Relaxed structures: Cs3Sb2Cl9

Biaxial strain was applied to Cs3Sb2Cl9 in the (11-20) plane. Positive strain is tensile. The atoms and the rest of the lattice relaxed, so that the only stress is the imposed one.

Cs3Sb2Cl9 (P321), -0.75% biaxial strain in the (11-20) plane, relaxed in PBE (VASP):
{"group": "C2", "cell": {"a": 13.44, "b": 7.868, "c": 9.417, "beta": 90.0}, "sites": [["Cl", "2a", 0, 0.513, 0], ["Cl", "4c", 0.0858, 0.2722, 0.3309], ["Cl", "4c", 0.0926, 0.7341, 0.3313], ["Cl", "4c", 0.1764, 0.993, 0.6692], ["Cl", "4c", 0.244, 0.2444, 0.9997], ["Cs", "2a", 0, 0.9989, 0], ["Cs", "4c", 0.1673, 0.5004, 0.667], ["Sb", "4c", 0.1673, 0.5, 0.1817]]}

Cs3Sb2Cl9 (P321), -1.5% biaxial strain in the (11-20) plane, relaxed in PBE (VASP):
{"group": "C2", "cell": {"a": 13.339, "b": 7.93, "c": 9.346, "beta": 90.0}, "sites": [["Cl", "2a", 0, 0.5161, 0], ["Cl", "4c", 0.0859, 0.2737, 0.3322], ["Cl", "4c", 0.0934, 0.732, 0.3337], ["Cl", "4c", 0.1739, 0.9916, 0.6686], ["Cl", "4c", 0.2433, 0.2449, 0.9987], ["Cs", "2a", 0, 0.9976, 0], ["Cs", "4c", 0.1679, 0.5009, 0.6677], ["Sb", "4c", 0.1682, 0.5, 0.1825]]}

Cs3Sb2Cl9 (P321), -2.25% biaxial strain in the (11-20) plane, relaxed in PBE (VASP):
{"group": "C2", "cell": {"a": 13.237, "b": 8.026, "c": 9.275, "beta": 90.0}, "sites": [["Cl", "2a", 0, 0.5338, 0], ["Cl", "4c", 0.0825, 0.2782, 0.3312], ["Cl", "4c", 0.0975, 0.7299, 0.3369], ["Cl", "4c", 0.1719, 0.9815, 0.6683], ["Cl", "4c", 0.237, 0.243, 0.9946], ["Cs", "2a", 0, 0.9957, 0], ["Cs", "4c", 0.1688, 0.5028, 0.6685], ["Sb", "4c", 0.169, 0.4999, 0.1823]]}

Cs3Sb2Cl9 (P321), -2.25% biaxial strain in the (11-20) plane, other dimensions held, relaxed in PBE (VASP):
{"group": "C2", "cell": {"a": 13.237, "b": 7.818, "c": 9.275, "beta": 90.0}, "sites": [["Cl", "2a", 0, 0.5109, 0], ["Cl", "4c", 0.0859, 0.2686, 0.3347], ["Cl", "4c", 0.0908, 0.7353, 0.3355], ["Cl", "4c", 0.1727, 0.9946, 0.6659], ["Cl", "4c", 0.2454, 0.2463, 0.9992], ["Cs", "2a", 0, 0.9985, 0], ["Cs", "4c", 0.1678, 0.5006, 0.6676], ["Sb", "4c", 0.1678, 0.5, 0.1847]]}
